Relaxed structures: SiS2

Biaxial strain was applied to SiS2 in the (110) plane. Positive strain is tensile. The atoms and the rest of the lattice relaxed, so that the only stress is the imposed one.

SiS2 (I-42d), relaxed in SOGGA11 (VASP):
{"group": "I-42d", "cell": {"a": 5.98, "c": 8.894}, "sites": [["S", "8d", 0.1816, 0.75, 0.125], ["Si", "4a", 0, 0, 0]]}

SiS2 (I-42d), -1.6% biaxial strain in the (110) plane, relaxed in r2SCAN (VASP):
{"group": "Fdd2", "cell": {"a": 7.715, "b": 7.954, "c": 8.555}, "sites": [["S", "16b", 0.0129, 0.2672, 0.6256], ["Si", "8a", 0, 0, 0.2489]]}

SiS2 (I-42d), -1.6% biaxial strain in the (110) plane, relaxed in PBEsol (VASP):
{"group": "Fdd2", "cell": {"a": 7.641, "b": 7.881, "c": 8.48}, "sites": [["S", "16b", 0.0089, 0.2633, 0.6256], ["Si", "8a", 0, 0, 0.2487]]}

SiS2 (I-42d), -1.6% biaxial strain in the (110) plane, relaxed in SOGGA11 (VASP):
{"group": "Fdd2", "cell": {"a": 8.322, "b": 8.559, "c": 8.751}, "sites": [["S", "16b", 0.0311, 0.2153, 0.3745], ["Si", "8a", 0, 0, 0.251]]}

SiS2 (I-42d), -1.6% biaxial strain in the (110) plane, relaxed in LDA (SIESTA):
{"group": "Fdd2", "cell": {"a": 7.327, "b": 7.573, "c": 8.7}, "sites": [["S", "16b", 0, 0.2549, 0.6257], ["Si", "8a", 0, 0, 0.2487]]}

SiS2 (I-42d), -0.8% biaxial strain in the (110) plane, relaxed in r2SCAN (VASP):
{"group": "Fdd2", "cell": {"a": 7.778, "b": 7.897, "c": 8.625}, "sites": [["S", "16b", 0.0145, 0.2666, 0.6253], ["Si", "8a", 0, 0, 0.2494]]}

SiS2 (I-42d), -0.8% biaxial strain in the (110) plane, relaxed in PBEsol (VASP):
{"group": "Fdd2", "cell": {"a": 7.703, "b": 7.822, "c": 8.549}, "sites": [["S", "16b", 0.0105, 0.2373, 0.3747], ["Si", "8a", 0, 0, 0.2506]]}

SiS2 (I-42d), -0.8% biaxial strain in the (110) plane, relaxed in SOGGA11 (VASP):
{"group": "Fdd2", "cell": {"a": 8.389, "b": 8.509, "c": 8.822}, "sites": [["S", "16b", 0.0327, 0.2845, 0.6252], ["Si", "8a", 0, 0, 0.2495]]}

SiS2 (I-42d), -0.8% biaxial strain in the (110) plane, relaxed in LDA (SIESTA):
{"group": "Fdd2", "cell": {"a": 7.386, "b": 7.506, "c": 8.771}, "sites": [["S", "16b", 0.0016, 0.246, 0.3747], ["Si", "8a", 0, 0, 0.2506]]}

SiS2 (I-42d), +0.8% biaxial strain in the (110) plane, relaxed in r2SCAN (VASP):
{"group": "Fdd2", "cell": {"a": 7.787, "b": 7.903, "c": 8.764}, "sites": [["S", "16b", 0.0155, 0.2324, 0.1247], ["Si", "8a", 0, 0, 0.0005]]}

SiS2 (I-42d), +0.8% biaxial strain in the (110) plane, relaxed in PBEsol (VASP):
{"group": "Fdd2", "cell": {"a": 7.711, "b": 7.828, "c": 8.687}, "sites": [["S", "16b", 0.0116, 0.2362, 0.1247], ["Si", "8a", 0, 0, 0.0006]]}

SiS2 (I-42d), +0.8% biaxial strain in the (110) plane, relaxed in SOGGA11 (VASP):
{"group": "Fdd2", "cell": {"a": 8.403, "b": 8.525, "c": 8.965}, "sites": [["S", "16b", 0.0338, 0.2857, 0.3752], ["Si", "8a", 0, 0, 0.9996]]}

SiS2 (I-42d), +0.8% biaxial strain in the (110) plane, relaxed in LDA (SIESTA):
{"group": "Fdd2", "cell": {"a": 7.389, "b": 7.506, "c": 8.913}, "sites": [["S", "16b", 0.0025, 0.2548, 0.3753], ["Si", "8a", 0, 0, 0.9994]]}

SiS2 (I-42d), +1.6% biaxial strain in the (110) plane, relaxed in r2SCAN (VASP):
{"group": "Fdd2", "cell": {"a": 7.734, "b": 7.966, "c": 8.833}, "sites": [["S", "16b", 0.0151, 0.2692, 0.3755], ["Si", "8a", 0, 0, 0.999]]}

SiS2 (I-42d), +1.6% biaxial strain in the (110) plane, relaxed in PBEsol (VASP):
{"group": "Fdd2", "cell": {"a": 7.66, "b": 7.89, "c": 8.756}, "sites": [["S", "16b", 0.0111, 0.2346, 0.1245], ["Si", "8a", 0, 0, 0.0011]]}

SiS2 (I-42d), +1.6% biaxial strain in the (110) plane, relaxed in SOGGA11 (VASP):
{"group": "Fdd2", "cell": {"a": 8.35, "b": 8.592, "c": 9.036}, "sites": [["S", "16b", 0.0335, 0.2871, 0.3754], ["Si", "8a", 0, 0, 0.9992]]}

SiS2 (I-42d), +1.6% biaxial strain in the (110) plane, relaxed in LDA (SIESTA):
{"group": "Fdd2", "cell": {"a": 7.334, "b": 7.565, "c": 8.983}, "sites": [["S", "16b", 0.0018, 0.2565, 0.3755], ["Si", "8a", 0, 0, 0.9989]]}

SiS2 (I-42d), +1.6% biaxial strain in the (110) plane, other dimensions held, relaxed in r2SCAN (VASP):
{"group": "Fdd2", "cell": {"a": 7.841, "b": 7.966, "c": 8.833}, "sites": [["S", "16b", 0.0174, 0.2696, 0.3753], ["Si", "8a", 0, 0, 0.9995]]}

SiS2 (I-42d), +1.6% biaxial strain in the (110) plane, other dimensions held, relaxed in PBEsol (VASP):
{"group": "Fdd2", "cell": {"a": 7.766, "b": 7.89, "c": 8.756}, "sites": [["S", "16b", 0.0135, 0.2341, 0.1247], ["Si", "8a", 0, 0, 0.0006]]}

SiS2 (I-42d), +1.6% biaxial strain in the (110) plane, other dimensions held, relaxed in SOGGA11 (VASP):
{"group": "Fdd2", "cell": {"a": 8.457, "b": 8.592, "c": 9.036}, "sites": [["S", "16b", 0.0355, 0.2875, 0.3752], ["Si", "8a", 0, 0, 0.9995]]}

SiS2 (I-42d), +1.6% biaxial strain in the (110) plane, other dimensions held, relaxed in LDA (SIESTA):
{"group": "Fdd2", "cell": {"a": 7.446, "b": 7.565, "c": 8.983}, "sites": [["S", "16b", 0.0044, 0.2569, 0.3753], ["Si", "8a", 0, 0, 0.9995]]}
